Relaxed structures: Mg2Pt3O8

Films of Mg2Pt3O8 with (0001) faces were cut to different thicknesses. Each has the bulk's composition, and bare surfaces. Indices refer to the conventional cell of the ordered crystal (R-3m). The in-plane lattice was held at the bulk's, and all atoms relaxed.

The (0001) surface of Mg2Pt3O8 (R-3m), 4.8 Å film, relaxed in PBEsol (VASP):
13
Lattice="6.0288 0 0 -3.0144 5.2211 0 0 0 17.2556" pbc="T T F"
Mg 0 3.481 7.145
O 0 1.62 7.531
O -1.611 4.411 7.531
O 1.611 4.411 7.531
O 3.014 1.74 7.621
Pt 1.507 0.87 8.628
Pt 4.522 0.87 8.628
Pt 3.014 3.481 8.628
O 0 0 9.634
O 3.014 0.12 9.724
O 1.611 2.551 9.724
O 4.418 2.551 9.724
Mg 0 3.481 10.11

The (0001) surface of Mg2Pt3O8 (R-3m), 9.7 Å film, relaxed in PBEsol (VASP):
26
Lattice="6.0288 0 0 -3.0144 5.2211 0 0 0 22.0933" pbc="T T F"
O 0 1.621 7.51
O -1.61 4.411 7.51
O 1.61 4.411 7.51
O 3.014 1.74 7.591
Mg 0 3.481 8.084
Pt 1.494 0.863 8.573
Pt 4.534 0.863 8.573
Pt 3.014 3.495 8.573
O 0 0 9.59
O 3.014 0.036 9.701
O 1.538 2.593 9.701
O 4.49 2.593 9.701
Mg 0 3.481 11
Mg 3.014 1.74 11.094
O -1.476 2.629 12.392
O 1.476 2.629 12.392
O 0 5.185 12.392
O 0 0 12.504
Pt 0 1.726 13.52
Pt -1.52 4.358 13.52
Pt 1.52 4.358 13.52
Mg 3.014 1.74 14.009
O 0 3.481 14.503
O 1.404 0.811 14.584
O 4.625 0.811 14.584
O 3.014 3.6 14.584

The (0001) surface of Mg2Pt3O8 (R-3m), 14.5 Å film, relaxed in PBEsol (VASP):
39
Lattice="6.0288 0 0 -3.0144 5.2211 0 0 0 26.931" pbc="T T F"
O 0 1.597 7.494
O -1.631 4.423 7.494
O 1.631 4.423 7.494
O 3.014 1.74 7.59
Mg 0 3.481 7.859
Pt 1.498 0.865 8.577
Pt 4.531 0.865 8.577
Pt 3.014 3.492 8.577
O 0 0 9.59
O 3.014 0.072 9.705
O 1.57 2.575 9.705
O 4.459 2.575 9.705
Mg 0 3.481 10.855
Mg 3.014 1.74 11.264
O -1.378 2.685 12.312
O 1.378 2.685 12.312
O 0 5.072 12.312
O 0 0 12.476
Pt 0 1.74 13.466
Pt -1.507 4.351 13.466
Pt 1.507 4.351 13.466
O 0 3.481 14.455
O 1.378 0.795 14.619
O 4.651 0.795 14.619
O 3.014 3.63 14.619
Mg 3.014 1.74 15.667
Mg 0 0 16.076
O 1.57 0.906 17.226
O 4.459 0.906 17.226
O 3.014 3.409 17.226
O 0 3.481 17.341
Pt -1.498 2.616 18.354
Pt 1.498 2.616 18.354
Pt 0 5.21 18.354
Mg 0 0 19.072
O 3.014 1.74 19.341
O 0 1.884 19.437
O -1.383 4.279 19.437
O 1.383 4.279 19.437
